Relaxed structures: CrSiTe3

Sheets with different numbers of (0001) layers were taken from layered CrSiTe3, stacked as in the bulk. Indices refer to the conventional cell of the ordered crystal (R-3). Each sheet stands free in vacuum, and its atoms and in-plane lattice relaxed.

A sheet of CrSiTe3 (R-3), 1 layer, spin-polarized, relaxed in rVV10:
10
Lattice="6.8661 0 0 -3.433 5.9462 0 0 0 16.469" pbc="T T F"
Te 4.376 0 6.488
Te 1.245 2.157 6.488
Te -2.188 3.789 6.488
Si 0 0 7.087
Cr 3.433 1.982 8.235
Cr 0 3.964 8.234
Si 0 0 9.382
Te 2.49 0 9.981
Te -1.245 2.157 9.981
Te 2.188 3.789 9.981

A sheet of CrSiTe3 (R-3), 2 layers, spin-polarized, relaxed in rVV10:
20
Lattice="6.8794 0 0 -3.4397 5.9577 0 0 0 23.3667" pbc="T T F"
Te 1.242 2.162 6.47
Te -2.188 3.801 6.47
Te 0.946 5.952 6.47
Si 0 0 7.065
Cr 3.44 1.986 8.205
Cr 0 3.972 8.222
Si 0 0 9.362
Te 2.493 0.01 9.953
Te 5.625 2.154 9.953
Te 2.202 3.794 9.953
Te 0.947 1.976 13.414
Te -2.202 4.149 13.414
Te 1.255 5.79 13.414
Si 3.44 1.986 14.005
Cr 0 3.972 15.144
Cr 0 0 15.162
Si 3.44 1.986 16.302
Te -0.946 1.992 16.897
Te 2.188 4.143 16.897
Te -1.242 5.781 16.897

A sheet of CrSiTe3 (R-3), 3 layers, spin-polarized, relaxed in rVV10:
30
Lattice="6.8844 0 0 -3.4422 5.962 0 0 0 30.2644" pbc="T T F"
Te 1.243 2.163 6.466
Te -2.19 3.804 6.466
Te 0.947 5.956 6.466
Si 0 0 7.06
Cr 3.442 1.987 8.199
Cr 0 3.975 8.217
Si 0 0 9.357
Te 2.494 0.009 9.946
Te 5.629 2.155 9.946
Te 2.203 3.797 9.946
Te 0.948 1.972 13.395
Te -2.208 4.155 13.395
Te 1.26 5.797 13.395
Si 3.442 1.987 13.983
Cr 0 3.975 15.114
Cr 0 0 15.15
Si 3.442 1.987 16.281
Te -0.948 2.003 16.87
Te 2.182 4.14 16.87
Te -1.234 5.782 16.87
Te 4.681 0.177 20.318
Te 1.255 1.819 20.318
Te 4.39 3.965 20.318
Si 0 3.975 20.908
Cr 0 0 22.048
Cr 3.442 1.987 22.065
Si 0 3.975 23.205
Te 2.19 0.17 23.799
Te 5.642 1.811 23.799
Te 2.495 3.98 23.799
